Computed properties of CaMn2PAs (P3m1)

The starting structure is that of CaMn2P2 (P-3m1), with 1/2 of the P replaced by As in one ordered arrangement.

How was it computed?
The geometry is from PBE (Quantum ESPRESSO, 80 Ry cutoff) under symmetry constraints. Values from the machine-learned potential MACE-MPA-0 and r2SCAN+rVV10 (VASP) follow a separate relaxation.

Computing times, on virtual CPUs of a shared server
Method | k-points | One run
PBE (Quantum ESPRESSO) | 10×10×5 | 5.7 min on 8 CPUs
r2SCAN+rVV10 (VASP) | 10×10×5 | not given
MACE-MPA-0 | n/a | under 1 s on 1 CPU
One run is the wall time to compute the 5-atom cell from scratch, at fixed geometry with those k-points, plus any analysis of its bands, orbitals and charges, which differs between methods.

The density of states is a broadened average over interpolated bands, and can be 20% or more from the value at the Fermi level itself. The formation energy's elemental references include antiferromagnetic fcc Mn and orthorhombic P. Bulk CaMn2PAs was computed with one antiparallel order, which can lower its symmetry. At its relaxed geometry under PBE, the parallel order ends about 310 meV per magnetic atom higher, and no other order was tried.

Where are the atoms?
Trigonal, P3m1 (No. 156), with a = 4.083 Å, c = 6.853 Å
P 1b (1/3, 2/3, 0.730)
Ca 1c (2/3, 1/3, 0.990)
Mn 1a (0, 0, 0.623), 1b (1/3, 2/3, 0.392)
As 1a (0, 0, 0.264)

What does the calculation predict?
Method | Formation energy (eV/atom) | Volume per atom (Å³) | Bulk modulus (GPa) | Density of states at E_F (states/eV per atom)
PBE | −0.688 | 19.79 | n/a | 0.30
MACE-MPA-0 | −0.605 | 18.04 | 62 | n/a
r2SCAN+rVV10 | n/a | 20.33 | n/a | n/a

It has no band gap in PBE, and the states at the Fermi level are mainly Mn d. In GPAW, PBE gives a density of states at E_F of 0.39 states/eV per atom. PBEsol in the program VASP disagrees on the density of states at E_F, giving 0.57 states/eV per atom.

What is known of its stability?
At 0 K, local-orbital PBE in the program SIESTA finds no imaginary vibration at the zone centre.